Relaxed structures: Ca7CuPt2O12

In Ca7CuPt2O12, one Pt atom in 4 was replaced by In, Ir or Bi. All runs used one cell of 44 atoms, in which the atoms and the lattice relaxed.

Ca7CuPt2O12 (C2), spin-polarized, relaxed in r2SCAN:
{"group": "C2", "cell": {"a": 9.145, "b": 9.31, "c": 6.487, "beta": 91.09}, "sites": [["Ca", "2a", 0, 0.3469, 0], ["Ca", "2a", 0, 0.9888, 0], ["Ca", "2b", 0, 0.1992, 0.5], ["Ca", "4c", 0.1807, 0.6725, 0.1341], ["Ca", "4c", 0.1867, 0.5303, 0.6322], ["Cu", "2b", 0, 0.7925, 0.5], ["O", "4c", 0.0557, 0.7534, 0.793], ["O", "4c", 0.0641, 0.4629, 0.3034], ["O", "4c", 0.1359, 0.0407, 0.6868], ["O", "4c", 0.1372, 0.1766, 0.1822], ["O", "4c", 0.2132, 0.7926, 0.4561], ["O", "4c", 0.2374, 0.4161, 0.9505], ["Pt", "4c", 0.246, 0.8581, 0.75]]}

Ca7CuPt2O12 (C2), spin-polarized, relaxed in PBEsol:
{"group": "C2", "cell": {"a": 9.104, "b": 9.263, "c": 6.452, "beta": 90.9}, "sites": [["Ca", "2a", 0, 0.3472, 0], ["Ca", "2a", 0, 0.9894, 0], ["Ca", "2b", 0, 0.1971, 0.5], ["Ca", "4c", 0.1806, 0.6728, 0.1353], ["Ca", "4c", 0.1857, 0.5307, 0.6324], ["Cu", "2b", 0, 0.7923, 0.5], ["O", "4c", 0.0563, 0.7529, 0.7939], ["O", "4c", 0.0638, 0.4638, 0.303], ["O", "4c", 0.1363, 0.0408, 0.6871], ["O", "4c", 0.1367, 0.1763, 0.1821], ["O", "4c", 0.2143, 0.7924, 0.4563], ["O", "4c", 0.2377, 0.4163, 0.9496], ["Pt", "4c", 0.2465, 0.8581, 0.7504]]}

Ca7CuPt2O12 (C2), spin-polarized, relaxed in HSE06:
{"group": "C2", "cell": {"a": 9.152, "b": 9.309, "c": 6.493, "beta": 91.37}, "sites": [["Ca", "2a", 0, 0.3464, 0], ["Ca", "2a", 0, 0.9889, 0], ["Ca", "2b", 0, 0.1971, 0.5], ["Ca", "4c", 0.1801, 0.673, 0.1358], ["Ca", "4c", 0.1864, 0.5291, 0.6342], ["Cu", "2b", 0, 0.7944, 0.5], ["O", "4c", 0.0567, 0.754, 0.7922], ["O", "4c", 0.0659, 0.4624, 0.3031], ["O", "4c", 0.1361, 0.0399, 0.6888], ["O", "4c", 0.1379, 0.1776, 0.1846], ["O", "4c", 0.2121, 0.7947, 0.457], ["O", "4c", 0.2369, 0.4147, 0.9523], ["Pt", "4c", 0.2457, 0.8582, 0.7497]]}

In substituting for Pt in Ca7CuPt2O12 (C2), 1 in 4, spin-polarized, relaxed in r2SCAN:
44
Lattice="-4.4159 -4.7241 -6.4895 -4.411 4.7248 -6.4934 9.194 0.0049 -0.0246" pbc="T T T"
O -3.722 -0.434 -11.021
O -0.962 0.385 -10.97
Ca -5.961 0.27 -10.653
O 2.219 -1.876 -10.168
Cu 0.299 -2.001 -9.77
Ca 0.246 1.842 -9.72
O -1.653 -1.955 -9.494
Ca -2.636 0.196 -8.876
O -4.885 -0.155 -8.382
O 1.408 0.548 -8.376
Pt -2.131 3.368 -8.161
In 2.475 -1.287 -8.135
O 0.698 -2.521 -7.873
O 3.719 -3.069 -7.765
O -4.013 2.709 -7.84
O -1.252 1.64 -7.523
Ca -1.466 -3.102 -7.425
Ca 3.118 1.695 -7.355
O -2.168 -0.923 -6.817
O 2.332 4.005 -6.819
Ca 0.188 3.238 -6.556
Ca 4.78 -1.416 -6.501
Ca 4.756 4.714 -6.514
Ca 0.191 -0.068 -6.449
O -1.915 4.155 -6.323
O 2.561 -0.949 -6.003
Ca 1.786 -3.136 -5.638
Ca -2.769 1.673 -5.608
O 1.462 1.683 -5.362
O -3.208 -3.011 -5.213
O 4.229 2.438 -5.204
O -0.371 -2.36 -4.993
Pt -2.11 -1.319 -4.852
Pt 2.476 3.396 -4.898
O 5.403 -0.223 -4.625
O -1.099 0.385 -4.49
Ca 3.045 0.298 -4.159
O 1.84 -2.245 -3.425
Ca 0.143 1.836 -3.289
Cu 0.025 -1.995 -3.182
O -1.82 -1.878 -2.926
Ca 6.412 0.32 -2.388
O 1.489 0.372 -2.269
O 4.115 -0.694 -2.182

In substituting for Pt in Ca7CuPt2O12 (C2), 1 in 4, spin-polarized, relaxed in PBEsol:
44
Lattice="-4.403 -4.7 -6.4617 -4.3959 4.7012 -6.4673 9.155 0.0069 -0.0178" pbc="T T T"
O -3.711 -0.422 -10.969
O -0.962 0.384 -10.928
Ca -5.934 0.279 -10.614
O 2.194 -1.873 -10.128
Cu 0.291 -2.006 -9.724
Ca 0.233 1.833 -9.677
O -1.647 -1.951 -9.453
Ca -2.64 0.205 -8.832
O -4.868 -0.146 -8.349
O 1.392 0.562 -8.331
In 2.457 -1.274 -8.099
Pt -2.119 3.35 -8.116
O 0.679 -2.508 -7.839
O -3.987 2.69 -7.779
O 3.702 -3.06 -7.728
O -1.246 1.631 -7.477
Ca -1.468 -3.081 -7.386
Ca 3.102 1.696 -7.336
O -2.173 -0.91 -6.797
O 2.32 3.989 -6.787
Ca 4.749 -1.404 -6.47
Ca 0.185 3.228 -6.522
Ca 4.736 4.698 -6.483
Ca 0.186 -0.06 -6.417
O -1.903 4.15 -6.288
O 2.54 -0.944 -5.965
Ca 1.773 -3.114 -5.598
Ca -2.765 1.657 -5.59
O 1.45 1.673 -5.33
O -3.208 -2.993 -5.196
O 4.208 2.424 -5.171
O -0.383 -2.352 -4.996
Pt 2.462 3.381 -4.874
Pt -2.111 -1.314 -4.837
O 5.369 -0.214 -4.602
O -1.101 0.383 -4.472
Ca 3.033 0.291 -4.135
O 1.859 -2.242 -3.398
Ca 0.138 1.804 -3.273
Cu 0.026 -1.98 -3.168
O -1.835 -1.869 -2.92
Ca 6.375 0.312 -2.37
O 1.487 0.369 -2.256
O 4.105 -0.69 -2.169

In substituting for Pt in Ca7CuPt2O12 (C2), 1 in 4, spin-polarized, relaxed in HSE06:
44
Lattice="-4.3977 -4.7375 -6.4909 -4.3977 4.7385 -6.4915 9.2052 0 -0.0545" pbc="T T T"
Ca 0.368 -0.004 -13.011
O -3.688 -0.471 -11.027
O -0.945 0.379 -10.997
Ca -5.922 0.247 -10.688
O 2.25 -1.842 -10.2
Cu 0.338 -1.984 -9.802
Ca 0.281 1.81 -9.739
O -1.605 -1.937 -9.523
Ca -2.618 0.173 -8.87
O -4.877 -0.12 -8.352
O 1.418 0.534 -8.36
In 2.513 -1.294 -8.156
Pt -2.117 3.377 -8.184
O 0.745 -2.559 -7.917
O -4.019 2.791 -7.858
O 3.786 -3.074 -7.826
Ca -1.433 -3.11 -7.483
O -1.29 1.649 -7.505
Ca 3.139 1.713 -7.382
O -2.14 -0.974 -6.813
O 2.335 4.019 -6.824
Ca 0.201 3.235 -6.58
Ca 4.816 -1.431 -6.526
Ca 0.207 -0.06 -6.455
O -1.877 4.204 -6.376
O 2.59 -0.999 -6.016
Ca 1.786 -3.152 -5.631
Ca -2.759 1.683 -5.589
O 1.501 1.693 -5.385
O -3.193 -3.005 -5.17
O 4.245 2.471 -5.233
O -0.367 -2.371 -4.95
Pt 2.492 3.405 -4.916
Pt -2.093 -1.32 -4.849
O 5.451 -0.217 -4.671
O -1.084 0.382 -4.516
Ca 3.083 0.285 -4.199
O 1.796 -2.283 -3.41
Ca 0.176 1.806 -3.315
Cu 0.017 -2.002 -3.17
O -1.799 -1.837 -2.918
Ca 6.439 0.314 -2.393
O 1.557 0.365 -2.344
O 4.121 -0.775 -2.231

Ir substituting for Pt in Ca7CuPt2O12 (C2), 1 in 4, spin-polarized, relaxed in r2SCAN:
44
Lattice="-4.4312 -4.6744 -6.507 -4.4259 4.6485 -6.4921 9.1297 0.0053 0.0406" pbc="T T T"
O -3.753 -0.358 -11.014
O -1.008 0.356 -10.926
Ca -6.042 0.256 -10.591
O 2.153 -2 -9.979
Cu 0.187 -1.973 -9.73
Ca 0.206 1.85 -9.719
O -1.777 -1.95 -9.446
Ca -2.676 0.272 -8.877
O -4.979 -0.348 -8.465
O 1.438 0.349 -8.51
Ir 2.406 -1.335 -8.102
Pt -2.146 3.323 -8.102
O 0.685 -2.337 -7.831
O -3.888 2.344 -7.836
O -1.079 1.637 -7.661
O 3.468 -3 -7.632
Ca -1.498 -3.066 -7.364
Ca 3.08 1.612 -7.323
O -2.245 -0.789 -6.811
O 2.318 3.881 -6.789
Ca -4.429 -1.421 -6.502
Ca 0.144 -0.11 -6.472
Ca 0.137 3.234 -6.474
Ca -4.425 4.554 -6.491
O 2.526 -0.765 -6.161
O -2.043 3.864 -6.156
Ca 1.774 -3.051 -5.621
Ca -2.795 1.597 -5.616
O -3.198 -3.022 -5.323
O 1.361 1.648 -5.297
O -0.393 -2.303 -5.144
O 4.157 2.349 -5.126
Pt -2.141 -1.335 -4.871
Pt 2.418 3.337 -4.846
O 5.243 -0.358 -4.486
O -1.145 0.364 -4.445
Ca 2.938 0.274 -4.089
O 2.03 -1.939 -3.518
Cu 0.071 -1.945 -3.244
Ca 0.066 1.854 -3.231
O -1.89 -1.951 -2.965
Ca 6.315 0.278 -2.363
O 1.279 0.371 -2.023
O 4.02 -0.344 -1.95

Ir substituting for Pt in Ca7CuPt2O12 (C2), 1 in 4, spin-polarized, relaxed in PBEsol:
44
Lattice="-4.4188 -4.6449 -6.477 -4.4175 4.6281 -6.4658 9.0897 0.0013 0.053" pbc="T T T"
O -3.754 -0.341 -10.964
O -1.02 0.354 -10.871
Ca -6.015 0.271 -10.554
O 2.166 -1.981 -9.905
Cu 0.169 -1.934 -9.675
Ca 0.192 1.826 -9.67
O -1.817 -1.932 -9.396
Ca -2.685 0.28 -8.831
O 1.414 0.336 -8.46
O -4.973 -0.323 -8.428
Pt -2.142 3.306 -8.061
Ir 2.397 -1.329 -8.048
O 0.699 -2.337 -7.769
O -3.875 2.326 -7.797
O 3.459 -2.988 -7.587
O -1.075 1.629 -7.625
Ca -1.495 -3.038 -7.343
Ca 3.056 1.61 -7.293
O -2.243 -0.775 -6.781
O 2.301 3.861 -6.76
Ca -4.419 -1.405 -6.479
Ca -4.417 4.538 -6.468
Ca 0.125 -0.1 -6.433
Ca 0.126 3.222 -6.442
O 2.497 -0.763 -6.126
O -2.048 3.842 -6.12
Ca 1.753 -3.036 -5.575
Ca -2.801 1.599 -5.576
O -3.194 -3.005 -5.304
O 1.342 1.634 -5.274
O -0.405 -2.289 -5.125
O 4.118 2.323 -5.107
Pt -2.146 -1.325 -4.85
Pt 2.393 3.315 -4.823
O 5.208 -0.353 -4.455
O -1.157 0.368 -4.419
Ca 2.935 0.281 -4.062
O 2.034 -1.928 -3.497
Cu 0.067 -1.935 -3.226
Ca 0.069 1.825 -3.215
O -1.904 -1.947 -2.954
Ca 6.273 0.283 -2.337
O 1.276 0.365 -2.009
O 4.002 -0.331 -1.928

Bi substituting for Pt in Ca7CuPt2O12 (C2), 1 in 4, spin-polarized, relaxed in r2SCAN:
44
Lattice="-4.4482 -4.7549 -6.5136 -4.4321 4.7559 -6.5252 9.1968 0.0157 0.0114" pbc="T T T"
O -3.727 -0.261 -11.109
O -0.99 0.351 -10.958
Ca -5.92 0.425 -10.787
O -6.462 -1.786 -10.227
Cu 0.126 -2.292 -9.786
Ca 0.181 1.872 -9.755
O -2.125 -1.913 -9.445
Ca -2.68 0.283 -8.884
O -4.977 -0.147 -8.352
O 1.385 0.464 -8.432
Bi 2.446 -1.3 -8.243
Pt -2.129 3.393 -8.147
O 0.734 -2.53 -8.001
O -3.934 2.569 -7.804
O 3.613 -3.023 -7.724
O -1.15 1.685 -7.579
Ca -1.532 -3.071 -7.491
Ca 3.135 1.792 -7.348
O -2.21 -0.843 -6.828
O 2.404 4.003 -6.821
Ca -4.399 -1.415 -6.484
Ca 0.163 3.328 -6.52
Ca -4.417 4.695 -6.514
Ca 0.081 -0.019 -6.415
O -2.001 4.101 -6.273
O 2.474 -0.931 -6.144
Ca 1.782 -3.16 -5.572
Ca -2.798 1.727 -5.568
O 1.386 1.709 -5.369
O -3.242 -3.039 -5.313
O -0.38 -2.315 -5.161
O 4.129 2.329 -5.099
Pt -2.144 -1.355 -4.884
Pt 2.424 3.42 -4.859
O 5.331 -0.309 -4.564
O -1.176 0.349 -4.448
Ca 2.952 0.219 -4.125
O 2.026 -2.081 -3.489
Ca 0.149 1.846 -3.312
Cu 0.074 -1.958 -3.223
O -1.889 -1.989 -2.973
Ca 6.378 0.175 -2.391
O 4.102 -0.543 -2.063
O 1.384 0.332 -2.145

Bi substituting for Pt in Ca7CuPt2O12 (C2), 1 in 4, spin-polarized, relaxed in PBEsol:
44
Lattice="-4.4248 -4.7422 -6.4822 -4.4108 4.7445 -6.4933 9.1485 0.0138 0.0127" pbc="T T T"
O -3.707 -0.254 -11.056
O -0.982 0.349 -10.909
Ca -5.876 0.435 -10.743
O -6.41 -1.768 -10.206
Cu 0.122 -2.314 -9.73
Ca 0.177 1.857 -9.705
O -2.116 -1.901 -9.394
Ca -2.674 0.285 -8.839
O 1.356 0.472 -8.369
O -4.951 -0.122 -8.303
Bi 2.426 -1.298 -8.211
Pt -2.113 3.381 -8.104
O 0.724 -2.564 -7.965
O 3.614 -3.022 -7.694
O -3.924 2.599 -7.741
Ca -1.536 -3.052 -7.452
O -1.167 1.678 -7.506
Ca 3.116 1.794 -7.314
O -2.196 -0.846 -6.802
O 2.394 3.997 -6.788
Ca -4.382 -1.402 -6.457
Ca 0.162 3.322 -6.487
Ca -4.398 4.701 -6.484
Ca 0.08 -0.007 -6.369
O -1.975 4.141 -6.259
O 2.451 -0.944 -6.098
Ca 1.768 -3.154 -5.537
Ca -2.787 1.722 -5.536
O -3.238 -3.023 -5.285
O 1.382 1.704 -5.342
O -0.386 -2.311 -5.139
O 4.103 2.315 -5.062
Pt -2.14 -1.348 -4.862
Pt 2.41 3.412 -4.835
O 5.306 -0.281 -4.559
O -1.174 0.35 -4.421
Ca 2.942 0.203 -4.107
O 2.017 -2.115 -3.454
Ca 0.153 1.828 -3.298
Cu 0.067 -1.956 -3.2
O -1.897 -1.989 -2.961
Ca 6.344 0.161 -2.378
O 1.406 0.331 -2.164
O 4.104 -0.603 -2.086
